Relaxed structures: NbW6

Films of NbW6 with (110) faces were cut to different thicknesses. Each has the bulk's composition, and bare surfaces. Indices refer to the conventional cell of the ordered crystal (C2/m). On the cubic axes of the simpler crystal in which Nb and W aren't told apart, (110) is of the type {431}. The in-plane lattice was held at the bulk's, and all atoms relaxed.

The (110) surface of NbW6 (C2/m), 4.4 Å film, relaxed in PBE (Quantum ESPRESSO):
7
Lattice="2.7644 0 0 -0.9245 9.4276 0 0 0 16.7478" pbc="T T F"
W 1.683 1.375 6.747
W -0.073 3.817 7.225
W 0.924 6.308 7.737
Nb 1.84 8.886 8.374
W 0.916 2.037 9.011
W 1.913 4.528 9.523
W 0.157 6.97 10.001

The (110) surface of NbW6 (C2/m), 8.8 Å film, relaxed in PBE (Quantum ESPRESSO):
14
Lattice="2.7644 0 0 -0.9245 9.4276 0 0 0 21.1338" pbc="T T F"
W 1.763 1.48 6.656
W -0.068 3.863 7.221
W 0.934 6.29 7.828
Nb 1.875 8.854 8.265
W 0.938 2.004 9.011
W 1.835 4.535 9.624
W 0.015 7.084 10.259
W 1.825 0.178 10.875
W 0.005 2.727 11.51
W 0.902 5.258 12.123
Nb 1.805 7.836 12.869
W 0.906 0.972 13.306
W 1.908 3.399 13.913
W 0.077 5.783 14.478

The (110) surface of NbW6 (C2/m), 13.2 Å film, relaxed in PBE (Quantum ESPRESSO):
21
Lattice="2.7644 0 0 -0.9245 9.4276 0 0 0 25.5198" pbc="T T F"
W 1.76 1.49 6.658
W -0.063 3.864 7.233
W 0.918 6.294 7.824
Nb 1.871 8.868 8.25
W 0.931 2.023 9.019
W 1.83 4.54 9.651
W 0.018 7.086 10.228
W 1.846 0.206 10.856
W -0.009 2.736 11.533
W 0.906 5.258 12.144
Nb 1.84 7.804 12.76
W 0.934 0.922 13.376
W 1.849 3.444 13.987
W -0.006 5.973 14.664
W 0.898 8.521 15.292
W 0.01 1.64 15.869
W 0.909 4.157 16.501
Nb 1.808 6.739 17.27
W -0.003 9.313 17.696
W 1.902 2.316 18.287
W 0.08 4.69 18.862
